Relaxed structures from a DFT study of Ba on Si's site in Si2ON2 (Cmc21)

They can include metastable forms and reference structures, such as a clean host or a free molecule. Learned potentials proposed many of the starting structures, and made any amorphous part.

A periodic cell (BaN32O16Si31, charge +1, net moment 1 μB), relaxed in HSE06:
80
Lattice="8.8846 -5.5009 0 -8.8846 -5.5009 0 0 -5.5009 -9.712" pbc="T T T"
Si 1.5 -9.956 -9.655
O 4.344 -12.604 -9.635
Si 7.203 -10.429 -9.605
O -0.082 -9.759 -9.625
O -4.357 -12.604 -9.543
O -0.191 -15.951 -9.106
N -2.461 -14.495 -8.954
N -1.841 -11.764 -8.977
N 1.995 -11.496 -8.983
N -6.083 -10.052 -8.856
N -2.634 -9.051 -8.934
N 2.378 -8.682 -8.931
N 6.63 -11.829 -8.843
N -6.537 -11.336 -8.761
Si -1.489 -11.888 -7.284
Si 1.699 -11.812 -7.293
Si 6.038 -9.118 -7.278
Si 2.86 -8.976 -7.279
Si -1.596 -6.409 -7.275
O 0.114 -12.217 -7.189
Si -5.954 -9.299 -7.238
Si -2.856 -9.173 -7.223
Si 1.521 -6.262 -7.247
O 4.435 -9.327 -7.129
O -0.009 -6.773 -7.138
O -4.399 -9.52 -6.841
N 2.581 -13.153 -6.657
N 1.999 -10.295 -6.555
N -2.407 -13.126 -6.521
N -1.864 -10.395 -6.528
N 6.905 -10.397 -6.504
N -2.451 -7.677 -6.481
N 2.486 -7.497 -6.513
N 1.808 -4.784 -6.434
Si 1.636 -10.157 -4.857
Si -6.005 -7.459 -4.915
Si 2.909 -7.379 -4.87
Si 6.033 -7.434 -4.861
Si -1.502 -10.233 -4.845
Si -2.854 -7.517 -4.835
Si -1.633 -4.71 -4.839
Si 1.49 -4.621 -4.797
O 4.476 -7.01 -4.655
O 0.053 -9.852 -4.645
O -4.431 -7.21 -4.618
O -0.077 -4.357 -4.492
N 1.964 -11.714 -4.194
N 2.568 -8.888 -4.157
N -1.895 -11.736 -4.09
N -2.437 -9.009 -4.069
N 6.304 -8.973 -4.113
N -1.97 -6.236 -4.093
N 1.933 -6.139 -4.132
N -6.423 -8.92 -4.049
Si 2.817 -9.115 -2.454
Si 1.546 -6.28 -2.531
Si -7.341 -6.234 -2.473
Si -2.774 -9.166 -2.402
Si 7.356 -6.427 -2.416
Si -1.62 -6.336 -2.438
Si -2.945 -3.615 -2.443
Si 2.962 -3.475 -2.406
O -4.375 -9.35 -2.154
O 0 -6.493 -2.156
O 0.025 -1.304 -2.249
O 4.383 -9.374 -2.144
N 1.734 -10.203 -1.885
N 2.485 -7.481 -1.77
N 6.393 -7.65 -1.657
N -6.372 -7.485 -1.665
N -2.071 -4.884 -1.669
N -1.935 -10.439 -1.613
N -2.328 -7.676 -1.64
N 2.233 -4.915 -1.523
Si 3.041 -6.474 -0.532
Ba 0.511 -8.42 -0.161
Si -2.812 -7.496 0.001
Si -5.953 -7.212 -0.019
Si -1.657 -4.715 -0.019
Si -2.962 -2.055 -0.011

A periodic cell (BaN32O16Si31, charge +4), relaxed in DD-RSH-CAM:
80
Lattice="8.8846 -5.5009 0 -8.8846 -5.5009 0 0 -5.5009 -9.712" pbc="T T T"
Si -2.894 -12.954 -9.7
Si 3.128 -12.842 -9.698
O 4.658 -12.395 -9.655
Si 6.79 -10.355 -9.692
Si -1.556 -10.274 -9.669
Si -2.771 -7.561 -9.709
Ba 0.332 -13.804 -9.502
O -4.437 -12.648 -9.455
O 0.004 -9.987 -9.453
N -6.919 -11.711 -9.256
N 2.793 -14.24 -8.904
N -1.918 -11.8 -8.917
N 2.042 -11.666 -8.942
N -2.481 -9.034 -8.919
N 2.46 -8.965 -8.925
N 6.306 -8.984 -8.887
N -1.901 -6.289 -8.934
Si 1.639 -6.142 -7.364
Si -5.852 -8.906 -7.286
Si -1.51 -6.343 -7.266
Si -1.566 -11.884 -7.22
Si 1.63 -11.777 -7.232
Si -2.8 -9.107 -7.224
Si 2.816 -9.064 -7.246
Si 5.933 -9.127 -7.187
O 0.095 -6.475 -7.229
O 0.034 -12.216 -7.149
O 4.372 -9.386 -6.982
O -4.343 -9.294 -6.862
N 2.547 -7.436 -6.652
N -6.856 -10.183 -6.619
N -1.903 -10.382 -6.499
N 6.91 -10.363 -6.517
N -2.327 -7.613 -6.502
N 6.329 -7.609 -6.466
N 2.545 -12.954 -6.417
N 1.879 -10.263 -6.449
Si 2.743 -7.333 -4.977
Si -2.799 -7.433 -4.868
Si -1.506 -4.723 -4.864
Si 1.609 -4.562 -4.945
Si -1.578 -10.237 -4.833
Si 5.983 -7.531 -4.791
Si -5.933 -7.327 -4.76
Si 1.549 -10.163 -4.749
O 0.039 -4.339 -4.739
O -4.347 -7.111 -4.576
O -0.028 -10.024 -4.495
O 4.331 -7.424 -4.285
N 1.971 -6.072 -4.152
N -2.061 -11.736 -4.092
N -2.462 -8.954 -4.114
N 6.472 -9.003 -4.078
N -6.388 -8.866 -4.111
N 2.372 -8.794 -4.145
N -1.847 -6.228 -4.085
N 2.097 -11.552 -3.864
Si 3.431 -8.441 -2.878
Si -2.959 -9.049 -2.522
Si 7.307 -6.514 -2.5
Si 1.611 -6.284 -2.472
Si 2.858 -3.634 -2.483
Si -1.505 -6.416 -2.426
Si -2.748 -3.721 -2.422
O -0.01 -12.109 -2.267
O 4.52 -9.407 -2.292
Si -7.312 -6.445 -2.267
O -4.462 -9.449 -2.214
O 0.076 -6.739 -2.142
N -2.127 -10.457 -1.727
N -6.34 -7.671 -1.669
N 6.517 -7.733 -1.653
N 2.67 -7.458 -1.729
N 1.915 -4.806 -1.686
N -2.44 -7.67 -1.64
N -1.924 -4.961 -1.623
O -0.906 -9.979 -1.076
N -7.379 -5.521 -0.451
Si 2.969 -2.111 -0.056
Si 1.571 -4.707 -0.004

A periodic cell (BaN32O16Si31, charge +3, net moment 1 μB), relaxed in DD-RSH-CAM:
80
Lattice="8.8846 -5.5009 0 -8.8846 -5.5009 0 0 -5.5009 -9.712" pbc="T T T"
Si -2.825 -12.994 -9.701
O 4.407 -12.573 -9.695
Si 7.253 -10.402 -9.628
Si 1.503 -10.009 -9.65
O -0.064 -9.852 -9.636
O -4.381 -12.654 -9.529
O -0.114 -15.863 -9.249
N -1.892 -11.745 -8.96
N 2.041 -11.517 -8.966
N -2.422 -14.478 -8.947
N 6.696 -11.795 -8.854
N -2.575 -9.011 -8.943
N 2.368 -8.736 -8.912
N -6.033 -10.256 -8.846
N -6.507 -11.377 -8.721
Si -1.511 -11.859 -7.273
Si 1.69 -11.806 -7.288
Si 6.049 -9.099 -7.279
Si 2.88 -9.002 -7.266
Si -1.631 -6.39 -7.261
O 0.102 -12.15 -7.234
Si -5.961 -9.279 -7.173
Si -2.835 -9.145 -7.25
O 4.447 -9.277 -7.15
O -0.035 -6.704 -7.147
Si 1.487 -6.298 -7.144
O -4.404 -9.494 -6.993
N 2.526 -13.169 -6.631
N -2.393 -13.116 -6.512
N -1.892 -10.374 -6.517
N 6.888 -10.383 -6.5
N 2.033 -10.313 -6.534
N -2.464 -7.664 -6.48
N 2.462 -7.528 -6.492
N 1.849 -4.812 -6.413
Si 1.617 -10.176 -4.869
Si -6.001 -7.471 -4.9
Si 2.901 -7.395 -4.85
Si 6.034 -7.443 -4.858
Si -1.521 -10.227 -4.839
Si -2.858 -7.512 -4.833
Si -1.639 -4.712 -4.838
Si 1.482 -4.636 -4.78
O 4.462 -7.109 -4.66
O 0.049 -9.932 -4.635
O -4.44 -7.265 -4.646
O -0.074 -4.413 -4.531
N 1.993 -11.709 -4.172
N -1.943 -11.716 -4.087
N -2.413 -8.984 -4.059
N 6.344 -8.961 -4.099
N 2.489 -8.893 -4.106
N -2.007 -6.222 -4.086
N 1.959 -6.141 -4.114
N -6.45 -8.922 -4.038
Si 2.899 -9.034 -2.457
Si -7.335 -6.337 -2.507
Si 1.539 -6.292 -2.524
Si -2.772 -9.141 -2.401
Si 7.334 -6.391 -2.428
Si -1.631 -6.319 -2.443
Si -2.895 -3.593 -2.438
Si 2.972 -3.519 -2.419
O 0.019 -12.201 -2.284
O -4.371 -9.295 -2.175
O -0.007 -6.467 -2.193
O 4.42 -9.315 -2.144
N 1.853 -10.25 -1.858
N 6.45 -7.642 -1.655
N -6.4 -7.529 -1.654
N 2.45 -7.497 -1.724
N -2.071 -4.877 -1.662
N -1.96 -10.421 -1.619
N -2.324 -7.655 -1.623
N 2.259 -4.946 -1.514
Si 3.079 -6.476 -0.525
Ba 0.319 -8.178 -0.067
Si -1.653 -4.711 -0.021
Si -2.903 -2.017 -0.019
Si 2.954 -1.859 -0.034

A periodic cell (BaN32O16Si31, charge +2), relaxed in DD-RSH-CAM:
80
Lattice="8.8846 -5.5009 0 -8.8846 -5.5009 0 0 -5.5009 -9.712" pbc="T T T"
Si -2.82 -12.994 -9.7
O 4.379 -12.585 -9.702
Si 1.497 -10.008 -9.661
Si 7.223 -10.416 -9.596
O -0.073 -9.836 -9.638
O -4.377 -12.656 -9.537
O -0.158 -15.917 -9.154
N -1.888 -11.745 -8.963
N 2.008 -11.534 -8.986
N -2.436 -14.48 -8.94
N -2.592 -9.018 -8.938
N 2.372 -8.735 -8.926
N 6.641 -11.805 -8.837
N -5.978 -10.271 -8.807
N -6.495 -11.374 -8.711
Si -1.501 -11.863 -7.279
Si 1.682 -11.808 -7.298
Si 6.039 -9.094 -7.272
Si 2.866 -8.998 -7.274
Si -1.643 -6.392 -7.258
O 0.101 -12.154 -7.218
Si -5.96 -9.281 -7.161
Si -2.84 -9.151 -7.241
Si 1.471 -6.289 -7.156
O 4.439 -9.264 -7.143
O -0.05 -6.717 -7.128
O -4.403 -9.496 -6.954
N 2.527 -13.167 -6.636
N -2.385 -13.114 -6.512
N -1.895 -10.38 -6.515
N 6.874 -10.385 -6.494
N 2.027 -10.312 -6.544
N -2.467 -7.67 -6.472
N 2.46 -7.514 -6.511
N 1.827 -4.803 -6.42
Si 1.632 -10.171 -4.857
Si -6.02 -7.461 -4.892
Si 2.916 -7.397 -4.865
Si 6.042 -7.428 -4.857
Si -1.508 -10.224 -4.838
Si -2.869 -7.517 -4.827
Si -1.649 -4.709 -4.835
Si 1.478 -4.636 -4.784
O 0.055 -9.908 -4.67
O 4.476 -7.067 -4.69
O -4.448 -7.278 -4.644
O -0.082 -4.421 -4.531
N 1.989 -11.705 -4.166
N -1.929 -11.71 -4.076
N -2.409 -8.986 -4.052
N 2.538 -8.889 -4.15
N 6.347 -8.948 -4.1
N -2.024 -6.218 -4.084
N 1.957 -6.143 -4.132
N -6.455 -8.926 -4.047
Si 2.841 -9.107 -2.458
Si 1.542 -6.291 -2.541
Si -7.325 -6.216 -2.457
Si -2.777 -9.147 -2.395
Si 7.363 -6.391 -2.413
Si -1.636 -6.313 -2.442
Si -2.917 -3.581 -2.44
Si 2.958 -3.501 -2.419
O 0.033 -12.21 -2.27
O -4.376 -9.299 -2.186
O 4.408 -9.277 -2.18
O -0.011 -6.454 -2.215
N 1.836 -10.223 -1.819
N 2.454 -7.493 -1.763
N -6.408 -7.525 -1.668
N -2.084 -4.872 -1.663
N -1.952 -10.417 -1.598
N -2.321 -7.657 -1.624
N 6.452 -7.637 -1.646
N 2.246 -4.94 -1.526
Si 3.05 -6.491 -0.546
Ba 0.399 -8.348 -0.235
Si -5.934 -7.343 -0.058
Si -1.658 -4.711 -0.022
Si -2.932 -2.028 -0.019

A periodic cell (BaN32O16Si31, charge +1, net moment 1 μB), relaxed in DD-RSH-CAM:
80
Lattice="8.8846 -5.5009 0 -8.8846 -5.5009 0 0 -5.5009 -9.712" pbc="T T T"
Si 3.034 -12.893 -9.689
Si 6.949 -10.365 -9.664
Si -1.555 -10.254 -9.711
O -4.445 -12.579 -9.562
O 4.569 -12.513 -9.632
O 0.014 -9.963 -9.503
O -0.376 -15.976 -9.217
N -1.906 -11.782 -8.961
N 2.027 -11.659 -8.971
N 2.494 -8.923 -8.955
N 2.642 -14.309 -8.944
N -6.919 -11.749 -8.943
N -2.488 -9.045 -8.934
N 6.294 -8.97 -8.944
N -2.085 -6.327 -8.857
Si -1.527 -11.875 -7.272
Si 1.645 -11.816 -7.284
Si -5.952 -9.034 -7.338
Si 2.848 -9.039 -7.27
Si 1.59 -6.279 -7.272
O 0.058 -12.184 -7.18
Si -2.845 -9.135 -7.246
Si 5.984 -9.105 -7.238
Si -1.55 -6.376 -7.229
O 0.025 -6.619 -7.056
O -4.401 -9.379 -6.979
O 4.417 -9.337 -7.022
N -6.88 -10.284 -6.552
N -2.424 -13.122 -6.512
N 2.533 -13.044 -6.507
N -1.916 -10.386 -6.514
N 6.887 -10.374 -6.516
N 1.95 -10.301 -6.525
N -2.41 -7.65 -6.485
N 2.474 -7.55 -6.505
Si -5.984 -7.409 -4.855
Si 2.895 -7.41 -4.866
Si -1.549 -4.714 -4.866
Si 1.608 -4.646 -4.895
Si -1.542 -10.224 -4.843
Si 1.598 -10.168 -4.846
Si -2.846 -7.481 -4.844
Si 6.042 -7.466 -4.849
O 0.021 -4.431 -4.682
O 0.019 -9.92 -4.608
O -4.404 -7.176 -4.608
O 4.476 -7.18 -4.648
N -1.956 -11.716 -4.083
N 1.993 -11.666 -4.101
N -2.448 -8.977 -4.075
N 6.441 -8.971 -4.096
N -6.419 -8.896 -4.099
N 2.485 -8.894 -4.091
N -1.932 -6.221 -4.1
N 2.029 -6.131 -4.112
Si -1.542 -6.353 -2.452
Si 1.656 -6.26 -2.464
Si -2.888 -9.109 -2.438
Si 2.933 -9.012 -2.438
Si 7.32 -6.378 -2.427
Si -7.317 -6.304 -2.436
Si -2.826 -3.63 -2.439
Si 2.855 -3.523 -2.447
O 0.004 -12.087 -2.241
O -4.458 -9.285 -2.202
O 4.481 -9.346 -2.195
O 0.06 -6.608 -2.221
N 1.858 -10.209 -1.846
N 6.516 -7.675 -1.653
N -6.417 -7.537 -1.669
N 2.528 -7.51 -1.661
N -1.959 -4.896 -1.661
N 1.976 -4.777 -1.675
N -2.083 -10.409 -1.637
N -2.373 -7.645 -1.645
Ba 0.297 -8.353 -0.219
Si -2.908 -7.45 -0.014
Si 1.603 -4.667 -0.006
Si -2.835 -2.083 -0.02
Si 2.884 -1.937 -0.019

A periodic cell (BaN32O16Si31, net moment 2 μB), relaxed in DD-RSH-CAM:
80
Lattice="8.8846 -5.5009 0 -8.8846 -5.5009 0 0 -5.5009 -9.712" pbc="T T T"
Si -2.913 -12.992 -9.703
Si -1.59 -10.257 -9.704
Si 7.154 -10.395 -9.586
O -4.447 -12.6 -9.533
O -0.007 -9.987 -9.525
O -0.266 -15.781 -9.088
N -6.887 -11.723 -8.966
N 2.042 -11.64 -8.965
N 6.288 -9.001 -8.952
N 2.472 -8.921 -8.963
N 2.671 -14.29 -8.949
N -1.933 -11.784 -8.947
N -2.52 -9.049 -8.93
N -2.129 -6.352 -8.842
Si -5.957 -9.024 -7.35
Si -1.539 -11.881 -7.264
Si 1.651 -11.801 -7.285
Si 5.99 -9.124 -7.261
Si 2.847 -9.02 -7.28
Si -1.555 -6.388 -7.258
Si 1.566 -6.252 -7.31
O 0.057 -12.151 -7.183
Si -2.855 -9.136 -7.238
O 0.023 -6.641 -7.054
O -4.411 -9.372 -6.955
O 4.412 -9.317 -7.032
N -6.893 -10.27 -6.565
N -2.409 -13.145 -6.503
N 2.527 -13.037 -6.508
N -1.939 -10.399 -6.501
N 6.861 -10.398 -6.504
N 1.96 -10.288 -6.528
N -2.395 -7.669 -6.466
N 2.473 -7.524 -6.53
Si 1.602 -10.166 -4.851
Si -5.982 -7.416 -4.858
Si 2.895 -7.402 -4.889
Si -1.566 -4.729 -4.867
Si 1.597 -4.646 -4.91
Si -1.547 -10.238 -4.831
Si -2.839 -7.504 -4.833
Si 6.049 -7.476 -4.844
O 4.478 -7.182 -4.666
O 0.009 -4.446 -4.684
O 0.02 -9.94 -4.625
O -4.403 -7.204 -4.61
N -1.951 -11.729 -4.066
N 2.009 -11.663 -4.107
N 6.433 -8.981 -4.089
N -6.425 -8.901 -4.103
N 2.481 -8.883 -4.108
N -1.958 -6.226 -4.091
N 2.034 -6.125 -4.126
N -2.433 -8.992 -4.048
Si 1.637 -6.255 -2.482
Si 2.877 -3.534 -2.453
Si -2.85 -9.153 -2.395
Si 2.905 -9.003 -2.444
Si -1.574 -6.356 -2.447
Si 7.344 -6.386 -2.403
Si -7.301 -6.311 -2.44
Si -2.839 -3.624 -2.431
O 0.03 -12.148 -2.256
O 0.037 -6.568 -2.274
O -4.439 -9.327 -2.209
O 4.46 -9.315 -2.209
N 1.849 -10.214 -1.877
N -6.384 -7.542 -1.68
N 2.489 -7.507 -1.681
N 1.971 -4.774 -1.686
N -2.005 -10.424 -1.597
N -2.381 -7.655 -1.631
N 6.536 -7.689 -1.644
N -2.005 -4.908 -1.649
Ba 0.248 -8.236 -0.155
Si 3.024 -7.386 -0.002
O 4.545 -7.001 -0.04
Si 1.591 -4.665 -0.016
Si -2.853 -2.058 -0.012
Si 2.883 -1.938 -0.021

A periodic cell (BaN32O16Si31, charge -1, net moment 1 μB), relaxed in DD-RSH-CAM:
80
Lattice="8.8846 -5.5009 0 -8.8846 -5.5009 0 0 -5.5009 -9.712" pbc="T T T"
Si -2.893 -12.987 -9.701
Si -1.583 -10.25 -9.701
O -4.429 -12.593 -9.571
Si 7.141 -10.401 -9.524
O -0.006 -9.945 -9.528
N 2.012 -11.642 -8.993
N 2.498 -8.907 -8.985
O -0.306 -15.793 -8.938
N 2.673 -14.278 -8.942
N -1.916 -11.779 -8.946
N -2.534 -9.053 -8.925
N 6.278 -8.997 -8.936
N 1.871 -6.412 -8.926
N -2.155 -6.366 -8.811
Si -5.968 -9.024 -7.352
Si -1.523 -11.88 -7.267
Si 1.65 -11.801 -7.305
Si 2.839 -9.007 -7.294
Si 1.514 -6.259 -7.289
O 0.063 -12.142 -7.154
Si -2.87 -9.145 -7.231
Si 5.983 -9.107 -7.245
Si -1.58 -6.388 -7.224
O 4.406 -9.285 -7.022
O -4.423 -9.396 -6.95
O -0.019 -6.632 -6.931
N -6.923 -10.264 -6.577
N 1.963 -10.285 -6.552
N -2.394 -13.136 -6.494
N 2.536 -13.032 -6.522
N -1.941 -10.4 -6.495
N 6.825 -10.396 -6.48
N -2.426 -7.677 -6.451
N 2.451 -7.52 -6.537
Si 1.624 -10.163 -4.857
Si -5.993 -7.416 -4.868
Si 2.906 -7.402 -4.902
Si -1.573 -4.721 -4.855
Si 1.593 -4.647 -4.916
Si -1.529 -10.233 -4.828
Si -2.846 -7.508 -4.813
Si 6.057 -7.457 -4.836
O 0.033 -9.922 -4.652
O 4.49 -7.138 -4.694
O 0.003 -4.441 -4.675
O -4.408 -7.218 -4.596
N 2.527 -8.882 -4.152
N 2.007 -11.671 -4.141
N 6.437 -8.964 -4.081
N -6.414 -8.912 -4.119
N -1.965 -6.221 -4.08
N 2.036 -6.125 -4.138
N -1.942 -11.716 -4.048
N -2.416 -8.992 -4.032
Si 2.864 -9.076 -2.454
Si 1.662 -6.249 -2.488
Si 2.886 -3.515 -2.465
Si -2.834 -9.159 -2.377
Si 7.376 -6.387 -2.383
Si -1.562 -6.346 -2.439
Si -7.276 -6.213 -2.439
Si -2.852 -3.613 -2.425
O 0.052 -12.154 -2.267
O 0.05 -6.538 -2.283
O -4.424 -9.334 -2.214
O 4.46 -9.302 -2.231
N 1.872 -10.218 -1.836
N -6.356 -7.519 -1.726
N 2.51 -7.51 -1.713
N 1.982 -4.762 -1.696
N -1.97 -10.417 -1.557
N -2.358 -7.657 -1.628
N 6.54 -7.682 -1.63
N -2.006 -4.899 -1.645
Ba 0.329 -8.457 -0.423
Si 2.891 -1.91 -0.073
Si 3.006 -7.387 -0.023
O 4.531 -6.993 -0.04
Si 1.591 -4.649 -0.027
Si -2.871 -2.06 -0.004

A periodic cell (BaN32O16Si31, charge +1, net moment 1 μB), relaxed in HSE06:
80
Lattice="8.8846 -5.5009 0 -8.8846 -5.5009 0 0 -5.5009 -9.712" pbc="T T T"
Si 3.044 -12.874 -9.698
Si 6.973 -10.356 -9.665
O 4.579 -12.433 -9.605
O -4.434 -12.507 -9.518
O 0.008 -9.896 -9.469
O 8.514 -10.498 -9.167
N 2.682 -14.318 -8.965
N -1.872 -11.793 -8.972
N -6.933 -11.731 -8.968
N 2.006 -11.657 -8.978
N -2.534 -9.065 -8.951
N 6.26 -8.978 -8.954
N 2.523 -8.916 -8.969
N -2.062 -6.347 -8.867
Si -1.523 -11.886 -7.275
Si 1.645 -11.814 -7.284
Si -2.855 -9.151 -7.251
Si -5.947 -9.043 -7.342
Si 2.854 -9.039 -7.275
Si 1.591 -6.278 -7.292
O 0.063 -12.243 -7.152
Si 5.98 -9.116 -7.241
Si -1.536 -6.389 -7.221
O 4.414 -9.405 -6.992
O 0.035 -6.694 -7.029
O -4.406 -9.448 -6.947
N -6.924 -10.265 -6.575
N -2.451 -13.119 -6.521
N 2.567 -13.033 -6.523
N -1.885 -10.382 -6.528
N 6.914 -10.373 -6.526
N 1.918 -10.286 -6.537
N -2.452 -7.646 -6.5
N 2.518 -7.53 -6.526
Si -5.983 -7.395 -4.855
Si 2.904 -7.394 -4.871
Si -1.549 -4.709 -4.867
Si 1.601 -4.634 -4.904
Si -1.538 -10.215 -4.847
Si 1.591 -10.151 -4.848
Si -2.857 -7.473 -4.845
Si 6.041 -7.459 -4.849
O 0.016 -9.847 -4.574
O -4.407 -7.105 -4.572
O 4.481 -7.11 -4.611
O 0.016 -4.364 -4.649
N -1.914 -11.725 -4.097
N 1.961 -11.662 -4.109
N -2.485 -8.987 -4.092
N 6.397 -8.984 -4.112
N -6.389 -8.898 -4.114
N 2.517 -8.895 -4.104
N -1.907 -6.23 -4.114
N 2.005 -6.13 -4.126
Si -1.54 -6.368 -2.459
Si 1.656 -6.261 -2.47
Si 2.857 -3.521 -2.451
Si -2.892 -9.126 -2.44
Si 2.923 -9.028 -2.432
Si 7.33 -6.394 -2.43
Si -7.319 -6.296 -2.426
Si -2.843 -3.653 -2.447
O 0.011 -12.164 -2.2
O 4.466 -9.418 -2.159
O -4.463 -9.347 -2.168
O 0.064 -6.654 -2.218
N 1.82 -10.195 -1.836
N 6.48 -7.681 -1.674
N -2.398 -7.647 -1.657
N -6.372 -7.518 -1.683
N 2.557 -7.501 -1.674
N -1.941 -4.899 -1.673
N 1.944 -4.763 -1.69
N -2.052 -10.414 -1.647
Ba 0.296 -8.365 -0.204
Si -2.91 -7.444 -0.016
Si -1.553 -4.752 -0.005
Si 1.598 -4.649 -0.012
Si -2.85 -2.094 -0.036
Si 2.896 -1.909 -0.021

A periodic cell (BaN32O16Si31, charge -2), relaxed in HSE06:
80
Lattice="8.8846 -5.5009 0 -8.8846 -5.5009 0 0 -5.5009 -9.712" pbc="T T T"
Si -3.063 -12.912 -9.664
Si -1.547 -10.248 -9.651
Si -2.814 -7.508 -9.694
O -4.58 -12.403 -9.582
Si 6.958 -10.198 -9.415
O 0.031 -9.949 -9.424
N 1.663 -6.314 -9.054
N 2.749 -14.363 -8.999
N 2.011 -11.722 -9.021
N 2.571 -8.978 -9.017
N -1.986 -11.759 -8.915
N -2.49 -9.009 -8.906
N 5.875 -8.957 -8.903
N 6.781 -11.775 -8.811
O -0.629 -15.262 -8.632
Si -5.948 -9.103 -7.396
Si 1.491 -6.282 -7.433
Si -1.53 -11.889 -7.257
Si 1.632 -11.875 -7.339
Si 2.808 -9.046 -7.317
Si -2.844 -9.134 -7.214
Si 5.876 -9.079 -7.178
Si -1.593 -6.327 -7.197
O 0.047 -12.218 -7.115
O -4.394 -9.47 -6.936
O -0.041 -6.592 -6.885
O 4.33 -9.352 -6.807
N 2.573 -13.089 -6.577
N -6.908 -10.317 -6.613
N 1.896 -10.331 -6.599
N 2.447 -7.528 -6.605
N -2.453 -13.098 -6.47
N -1.876 -10.372 -6.475
N 6.742 -10.377 -6.423
N -2.453 -7.642 -6.443
Si 2.917 -7.421 -4.971
Si 1.604 -4.719 -4.96
Si 1.647 -10.206 -4.895
Si -5.997 -7.491 -4.915
Si -1.493 -10.18 -4.802
Si -2.851 -7.468 -4.794
Si 6.077 -7.403 -4.797
Si -1.564 -4.705 -4.838
O 4.494 -7.072 -4.651
O 0.023 -4.433 -4.676
O 0.077 -9.826 -4.566
O -4.428 -7.18 -4.565
N 1.918 -11.775 -4.237
N -6.376 -8.996 -4.156
N 2.646 -8.948 -4.24
N 1.979 -6.213 -4.164
N 6.543 -8.892 -4.058
N -1.902 -11.66 -4.001
N -2.416 -8.955 -4.005
N -1.956 -6.199 -4.035
Si 3.1 -9.095 -2.569
Si 1.635 -6.365 -2.497
Si -7.143 -6.289 -2.508
Si 2.845 -3.61 -2.474
Si -2.885 -9.116 -2.35
Si -1.551 -6.385 -2.382
Si -2.642 -3.551 -2.395
Si 7.417 -6.267 -2.32
O 0.126 -11.812 -2.173
O -4.459 -9.439 -2.219
O 4.669 -9.174 -2.225
O 0.042 -6.76 -2.215
N 2.386 -10.411 -1.962
N 2.57 -7.595 -1.77
N -6.443 -7.647 -1.732
N 1.925 -4.859 -1.72
N -2.487 -7.608 -1.591
N 6.715 -7.629 -1.574
N -1.861 -4.876 -1.626
N -2.005 -10.331 -1.479
Ba 0.605 -9.201 -0.792
Si 3.018 -7.447 -0.058
O 4.558 -6.978 -0.07
Si 1.624 -4.706 -0.024
Si 2.716 -1.853 -0.029

A periodic cell (BaN32O16Si31, charge +1, net moment 1 μB), relaxed in DD-RSH-CAM:
80
Lattice="8.8846 -5.5009 0 -8.8846 -5.5009 0 0 -5.5009 -9.712" pbc="T T T"
Si -2.833 -12.987 -9.71
O 4.375 -12.6 -9.701
O -4.379 -12.638 -9.584
Si 7.162 -10.41 -9.609
Si 1.515 -9.986 -9.643
O -0.062 -9.834 -9.631
O -0.231 -15.936 -9.169
N -1.887 -11.747 -8.966
N 2.024 -11.518 -8.976
N -2.475 -14.476 -8.944
N -2.582 -9.021 -8.934
N 2.376 -8.708 -8.914
N 6.606 -11.802 -8.827
N -6.096 -10.096 -8.829
N -6.539 -11.374 -8.73
Si -1.499 -11.867 -7.285
Si 1.692 -11.824 -7.293
Si 6.03 -9.096 -7.271
Si 2.859 -8.992 -7.266
Si -1.601 -6.384 -7.271
O 0.102 -12.16 -7.222
Si -5.949 -9.314 -7.227
Si -2.838 -9.145 -7.232
Si 1.53 -6.278 -7.222
O 4.435 -9.274 -7.12
O -0.016 -6.694 -7.15
O -4.386 -9.455 -6.904
N 2.53 -13.181 -6.641
N -2.389 -13.115 -6.513
N -1.886 -10.383 -6.521
N 6.884 -10.381 -6.499
N 2.029 -10.325 -6.542
N -2.423 -7.666 -6.473
N 2.441 -7.536 -6.488
N 1.869 -4.823 -6.401
Si 1.64 -10.183 -4.854
Si -6.013 -7.481 -4.907
Si 2.902 -7.406 -4.862
Si 6.035 -7.434 -4.86
Si -1.505 -10.23 -4.844
Si -2.855 -7.513 -4.837
Si -1.63 -4.712 -4.84
Si 1.503 -4.649 -4.786
O 0.058 -9.925 -4.665
O -4.436 -7.276 -4.663
O 4.47 -7.082 -4.686
O -0.066 -4.428 -4.533
N 1.995 -11.722 -4.174
N -1.94 -11.713 -4.081
N -2.404 -8.987 -4.061
N 6.357 -8.954 -4.101
N 2.541 -8.901 -4.144
N -2.007 -6.219 -4.08
N 1.962 -6.151 -4.11
N -6.451 -8.928 -4.031
Si 2.84 -9.113 -2.455
Si 1.547 -6.292 -2.523
Si -7.333 -6.234 -2.462
Si -2.788 -9.139 -2.406
Si 7.344 -6.396 -2.416
Si -1.62 -6.324 -2.436
Si -2.914 -3.594 -2.441
Si 2.948 -3.478 -2.397
O 0.013 -12.212 -2.287
O -4.383 -9.28 -2.194
O 4.412 -9.301 -2.187
O -0.002 -6.472 -2.185
N 1.804 -10.223 -1.869
N 2.468 -7.493 -1.758
N -2.07 -4.876 -1.661
N -1.995 -10.428 -1.61
N -2.318 -7.662 -1.63
N 6.441 -7.647 -1.645
N -6.424 -7.514 -1.641
N 2.251 -4.937 -1.51
Si 3.051 -6.491 -0.536
Ba 0.5 -8.43 -0.166
Si -5.97 -7.234 -0.006
Si -1.646 -4.713 -0.017
Si -2.938 -2.035 -0.013
